Relaxed structures: MgSc

One point defect at a time was put into MgSc: Mg vacancy; Sc-on-Mg antisite; Mg-on-Sc antisite. The perfect cell has 32 atoms. Its lattice was held, and the atoms relaxed.

MgSc (Pm-3m), relaxed in r2SCAN+D3(BJ)-ATM:
{"group": "Pm-3m", "cell": {"a": 3.578}, "sites": [["Mg", "1a", 0, 0, 0], ["Sc", "1b", 0.5, 0.5, 0.5]]}

A neutral Mg vacancy in MgSc (Pm-3m), 32-atom cell, relaxed in r2SCAN:
{"group": "Fm-3m", "cell": {"a": 14.392}, "sites": [["Mg", "4b", 0, 0, 0.5], ["Mg", "8c", 0.25, 0.25, 0.25], ["Mg", "24d", 0, 0.25, 0.25], ["Mg", "24e", 0, 0, 0.2557], ["Sc", "32f", 0.1215, 0.1215, 0.1215], ["Sc", "32f", 0.1259, 0.1259, 0.3741]]}

A neutral Mg vacancy in MgSc (Pm-3m), 32-atom cell, relaxed in PBEsol:
{"group": "Fm-3m", "cell": {"a": 14.251}, "sites": [["Mg", "4b", 0, 0, 0.5], ["Mg", "8c", 0.25, 0.25, 0.25], ["Mg", "24d", 0, 0.25, 0.25], ["Mg", "24e", 0, 0, 0.2556], ["Sc", "32f", 0.1218, 0.1218, 0.1218], ["Sc", "32f", 0.126, 0.126, 0.374]]}

A neutral Mg vacancy in MgSc (Pm-3m), 32-atom cell, relaxed in r2SCAN+D3(BJ)-ATM:
{"group": "Fm-3m", "cell": {"a": 14.313}, "sites": [["Mg", "4b", 0, 0, 0.5], ["Mg", "8c", 0.25, 0.25, 0.25], ["Mg", "24d", 0, 0.25, 0.25], ["Mg", "24e", 0, 0, 0.2559], ["Sc", "32f", 0.1212, 0.1212, 0.1212], ["Sc", "32f", 0.126, 0.126, 0.374]]}

A neutral Sc-on-Mg antisite in MgSc (Pm-3m), 32-atom cell, relaxed in r2SCAN:
{"group": "Fm-3m", "cell": {"a": 14.392}, "sites": [["Mg", "4b", 0, 0, 0.5], ["Mg", "8c", 0.25, 0.25, 0.25], ["Mg", "24d", 0, 0.25, 0.25], ["Mg", "24e", 0, 0, 0.2462], ["Sc", "4a", 0, 0, 0], ["Sc", "32f", 0.1241, 0.1241, 0.3759], ["Sc", "32f", 0.1264, 0.1264, 0.1264]]}

A neutral Sc-on-Mg antisite in MgSc (Pm-3m), 32-atom cell, relaxed in PBEsol:
{"group": "Fm-3m", "cell": {"a": 14.251}, "sites": [["Mg", "4b", 0, 0, 0.5], ["Mg", "8c", 0.25, 0.25, 0.25], ["Mg", "24d", 0, 0.25, 0.25], ["Mg", "24e", 0, 0, 0.2471], ["Sc", "4a", 0, 0, 0], ["Sc", "32f", 0.1242, 0.1242, 0.3758], ["Sc", "32f", 0.126, 0.126, 0.126]]}

A neutral Sc-on-Mg antisite in MgSc (Pm-3m), 32-atom cell, relaxed in r2SCAN+D3(BJ)-ATM:
{"group": "Fm-3m", "cell": {"a": 14.313}, "sites": [["Mg", "4b", 0, 0, 0.5], ["Mg", "8c", 0.25, 0.25, 0.25], ["Mg", "24d", 0, 0.25, 0.25], ["Mg", "24e", 0, 0, 0.2463], ["Sc", "4a", 0, 0, 0], ["Sc", "32f", 0.1241, 0.1241, 0.3759], ["Sc", "32f", 0.1265, 0.1265, 0.1265]]}

A neutral Mg-on-Sc antisite in MgSc (Pm-3m), 32-atom cell, relaxed in r2SCAN:
{"group": "Fm-3m", "cell": {"a": 14.392}, "sites": [["Mg", "4a", 0, 0, 0], ["Mg", "32f", 0.1244, 0.1244, 0.1244], ["Mg", "32f", 0.1246, 0.1246, 0.3754], ["Sc", "4b", 0, 0, 0.5], ["Sc", "8c", 0.25, 0.25, 0.25], ["Sc", "24d", 0, 0.25, 0.25], ["Sc", "24e", 0, 0, 0.2511]]}

A neutral Mg-on-Sc antisite in MgSc (Pm-3m), 32-atom cell, relaxed in PBEsol:
{"group": "Fm-3m", "cell": {"a": 14.251}, "sites": [["Mg", "4b", 0, 0, 0.5], ["Mg", "32f", 0.1247, 0.1247, 0.3753], ["Mg", "32f", 0.1248, 0.1248, 0.1248], ["Sc", "4a", 0, 0, 0], ["Sc", "8c", 0.25, 0.25, 0.25], ["Sc", "24d", 0, 0.25, 0.25], ["Sc", "24e", 0, 0, 0.2486]]}

A neutral Mg-on-Sc antisite in MgSc (Pm-3m), 32-atom cell, relaxed in r2SCAN+D3(BJ)-ATM:
{"group": "Fm-3m", "cell": {"a": 14.313}, "sites": [["Mg", "4a", 0, 0, 0], ["Mg", "32f", 0.1244, 0.1244, 0.1244], ["Mg", "32f", 0.1246, 0.1246, 0.3754], ["Sc", "4b", 0, 0, 0.5], ["Sc", "8c", 0.25, 0.25, 0.25], ["Sc", "24d", 0, 0.25, 0.25], ["Sc", "24e", 0, 0, 0.2509]]}
